Orthorhombic Nb6Mo5Al from first principles

The starting structure is a calculated one from the Alexandria database (agm006113170).

The geometry is from r2SCAN (our DFT code, 500 eV cutoff) under symmetry constraints. Single-point runs followed with the hybrid HSE06 (our DFT code). Values from PBEsol (our DFT code) and the machine-learned potential PET-MAD-S 1.6 follow a separate relaxation.

Computing times, on virtual CPUs of a shared AMD EPYC server
Method | k-points | One run
r2SCAN (our DFT code) | 7×7×7 | 87 s on 1 CPU
r2SCAN (VASP) | 7×7×7 | not given
PBEsol (our DFT code) | 7×7×7 | 66 s on 1 CPU
r2SCAN+SOC (our DFT code) | 7×7×7 | 75 s on 4 CPUs
HSE06 (our DFT code) | 7×7×7 | 57 s on 12 CPUs
PET-MAD-S 1.6 | n/a | under 1 s on 1 CPU
One run is the wall time to compute the 12-atom cell from scratch, at fixed geometry with those k-points, plus any analysis of its bands, orbitals and charges, which differs between methods.

HSE06 tends to make a metal's bands too wide and its moments too large, so a GGA is often nearer to measurement. The density of states is a broadened average over interpolated bands, and can be 20% or more from the value at the Fermi level itself.

{"space_group": "Immm (No. 71)", "abc_angstrom": [4.533, 6.476, 13.674], "angles": [90, 90, 90], "sites": [["Al", "2c", 0, 0, 0.5], ["Nb", "4g", 0, 0.2407, 0], ["Nb", "8l", 0, 0.2536, 0.3313], ["Mo", "2b", 0.5, 0, 0], ["Mo", "4i", 0, 0, 0.1688], ["Mo", "4j", 0, 0.5, 0.1598]]}

At 0 K, PBEsol finds no imaginary vibration at the zone centre.

Formation energy (eV/atom): r2SCAN gives −0.168, PBEsol gives −0.143, PET-MAD-S 1.6 gives −0.172
Volume per atom (Å³): r2SCAN gives 16.72, PBEsol gives 16.35, PET-MAD-S 1.6 gives 16.84
Bulk modulus (GPa): PBEsol gives 216, PET-MAD-S 1.6 gives 156
Density of states within 0.4 eV of E_F (states/eV per atom): r2SCAN gives 0.62, HSE06 gives 0.51, PBEsol gives 0.65
Shear modulus (GPa): PBEsol gives 80, PET-MAD-S 1.6 gives 74
Debye temperature from elasticity (K): PBEsol gives 392, PET-MAD-S 1.6 gives 376

It has no band gap in r2SCAN, and the states at the Fermi level are mainly Nb d and Mo d. It has none in HSE06 either.